Crystal record: VCrW (I4mm)

This crystal was modelled from V2W (I4/mmm) by replacing 50% of the V by Cr in an ordered pattern.

How was it computed?
r2SCAN: meta-GGA DFT (our DFT code), gave the structure
HSE06: hybrid DFT (our DFT code), relaxed for itself
PBEsol: plane-wave DFT (our DFT code), relaxed for itself

Computing times, on virtual CPUs of a shared AMD EPYC server
Method | k-points | One run
r2SCAN (our DFT code) | 14×14×14 | 54 s on 1 CPU
r2SCAN (VASP) | 14×14×14 | not given
PBEsol (our DFT code) | 14×14×14 | 37 s on 1 CPU
r2SCAN+rVV10 (our DFT code) | 14×14×14 | 34 s on 1 CPU
SCAN+rVV10 (VASP) | 14×14×14 | not given
HSE06 (our DFT code) | 11×11×11 | 39 s on 4 CPUs
RPA@r2SCAN (VASP) | n/a | not given
PBEsol+DMFT (w2dynamics) | 20×20×20 | not given
One run is the wall time to compute the 3-atom cell from scratch, at fixed geometry with those k-points, plus any analysis of its bands, orbitals and charges, which differs between methods. The RPA's time for a cell covers about twenty starts of its program, on the primitive cell and several k-meshes, which count as one run. DMFT's k-points and times are for primitive cells, which can have fewer atoms, and one run covers its bands and all the iterations of its loop.

The properties listed below are for a state with no moment on Cr. HSE06 tends to make a metal's bands too wide and its moments too large, so a GGA is often nearer to measurement. The density of states is a broadened average over interpolated bands, and can be 20% or more from the value at the Fermi level itself.

Where are the atoms?
The crystal is tetragonal (I4mm). Its primitive cell in JSON:
{"lattice_angstrom": [[-2.9927, 0.0, 0.0], [0.0, -2.9927, 0.0], [-1.4963, -1.4963, 4.5041]], "species": ["Cr", "V", "W"], "fractional": [[0.6689, 0.6689, 0.6622], [0.327, 0.327, 0.346], [0.0041, 0.0041, 0.9918]]}

What is known of its stability?
At 0 K, r2SCAN finds no imaginary vibration at the zone centre. The RPA's numerical error is about 5 meV per atom in a crystal with a clear gap and 15 in one without, or at times three times that, so it doesn't resolve smaller differences. Its formation energies count from magnetic elements whose own energies can be 0.1 to 0.2 eV per atom off. In RPA@r2SCAN (VASP), at the r2SCAN geometry, this crystal's formation energy from the elements is −0.040 eV/atom.

What does the calculation predict?
Property | r2SCAN | HSE06 | PBEsol
Formation energy (eV/atom) | 0.016 | 0.239 | −0.065
Volume per atom (Å³) | 13.45 | 13.30 | 13.22
Bulk modulus (GPa) | n/a | 276 | 267
Density of states at E_F (states/eV per atom) | 0.46 | 0.36 | 0.47
Shear modulus (GPa) | n/a | 120 | 112
Debye temperature from elasticity (K) | n/a | 446 | 430

It has no band gap in r2SCAN, and the states at the Fermi level are mainly V d and Cr d. It has none in HSE06 either. The machine-learned potential SevenNet-l3i5 disagrees on the shear modulus, giving 47 GPa. Dynamical mean-field theory (PBEsol+DMFT in w2dynamics; U = 4.5 eV and J = 0.7 eV on Cr d; U = 4.9 eV and J = 0.64 eV on V d) describes the paramagnet at 600 K. Such results depend on U and J. The paramagnet is a Fermi liquid. It has a mass enhancement of 1.1 and no large unscreened d moment.